Relaxed structures: Zr4S5Se3

Biaxial strain was applied to a sheet of Zr4S5Se3 in its plane. Positive strain is tensile. Only the atoms relaxed in the strained cells.

A sheet of Zr4S5Se3, +0.8% biaxial strain in its plane, relaxed in PBEsol (VASP):
12
Lattice="3.7057 0 0 0 12.8116 0 0 0 16.3624" pbc="T T F"
Se 0 2.109 6.547
S 1.853 5.375 6.71
S 0 8.565 6.765
S 1.853 11.713 6.799
Zr 1.853 3.254 8.13
Zr 0 6.412 8.141
Zr 1.853 9.573 8.194
Zr 0 12.791 8.166
S 0 4.276 9.542
S 1.853 7.429 9.586
Se 1.853 1.119 9.753
Se 0 10.659 9.809

A sheet of Zr4S5Se3, +1.6% biaxial strain in its plane, relaxed in PBEsol (VASP):
12
Lattice="3.7351 0 0 0 12.9132 0 0 0 16.3624" pbc="T T F"
Se 0 2.128 6.561
S 1.868 5.419 6.725
S 0 8.631 6.78
S 1.868 11.805 6.812
Zr 1.868 3.281 8.131
Zr 0 6.463 8.143
Zr 1.868 9.648 8.193
Zr 0 12.891 8.164
S 0 4.311 9.529
S 1.868 7.49 9.573
Se 1.868 1.127 9.737
Se 0 10.743 9.795

A sheet of Zr4S5Se3, +3.2% biaxial strain in its plane, relaxed in PBEsol (VASP):
12
Lattice="3.7939 0 0 0 13.1166 0 0 0 16.3624" pbc="T T F"
Se 0 2.165 6.59
S 1.897 5.506 6.756
S 0 8.763 6.808
S 1.897 11.989 6.84
Zr 1.897 3.336 8.132
Zr 0 6.565 8.146
Zr 1.897 9.797 8.191
Zr 0 13.092 8.16
S 0 4.379 9.501
S 1.897 7.61 9.546
Se 1.897 1.143 9.707
Se 0 10.911 9.766
